Relaxed structures: GaAl4Sb5

Biaxial strain was applied to GaAl4Sb5 in the (010) plane. Positive strain is tensile. Indices refer to the conventional cell of the ordered crystal (Imm2). On the cubic axes of the simpler crystal in which Al and Ga aren't told apart, (010) is of the type {110}. The atoms and the rest of the lattice relaxed, so that the only stress is the imposed one.

GaAl4Sb5 (Imm2), -0.75% biaxial strain in the (010) plane, relaxed in PBEsol (VASP):
{"group": "Imm2", "cell": {"a": 4.327, "b": 21.883, "c": 6.104}, "sites": [["Al", "4d", 0, 0.1995, 0.0006], ["Al", "4d", 0, 0.4004, 0.0011], ["Ga", "2a", 0, 0, 0.0009], ["Sb", "2b", 0, 0.5, 0.2522], ["Sb", "4d", 0, 0.0992, 0.2486], ["Sb", "4d", 0, 0.2999, 0.2482]]}

GaAl4Sb5 (Imm2), -1.5% biaxial strain in the (010) plane, relaxed in PBEsol (VASP):
{"group": "Imm2", "cell": {"a": 4.295, "b": 21.998, "c": 6.058}, "sites": [["Al", "4d", 0, 0.1995, 0.0018], ["Al", "4d", 0, 0.4004, 0.0022], ["Ga", "2a", 0, 0, 0.0018], ["Sb", "2b", 0, 0.5, 0.2511], ["Sb", "4d", 0, 0.0992, 0.2476], ["Sb", "4d", 0, 0.2999, 0.247]]}

GaAl4Sb5 (Imm2), -2.25% biaxial strain in the (010) plane, relaxed in PBEsol (VASP):
{"group": "Imm2", "cell": {"a": 4.262, "b": 22.122, "c": 6.012}, "sites": [["Al", "4d", 0, 0.1994, 0.003], ["Al", "4d", 0, 0.4004, 0.0035], ["Ga", "2a", 0, 0, 0.0027], ["Sb", "2b", 0, 0.5, 0.2498], ["Sb", "4d", 0, 0.0991, 0.2464], ["Sb", "4d", 0, 0.2999, 0.2458]]}

GaAl4Sb5 (Imm2), -2.25% biaxial strain in the (010) plane, other dimensions held, relaxed in PBEsol (VASP):
{"group": "Imm2", "cell": {"a": 4.262, "b": 21.774, "c": 6.012}, "sites": [["Al", "4d", 0, 0.1994, 0.0017], ["Al", "4d", 0, 0.4004, 0.0022], ["Ga", "2a", 0, 0, 0.0016], ["Sb", "2b", 0, 0.5, 0.2513], ["Sb", "4d", 0, 0.0991, 0.2477], ["Sb", "4d", 0, 0.2999, 0.247]]}
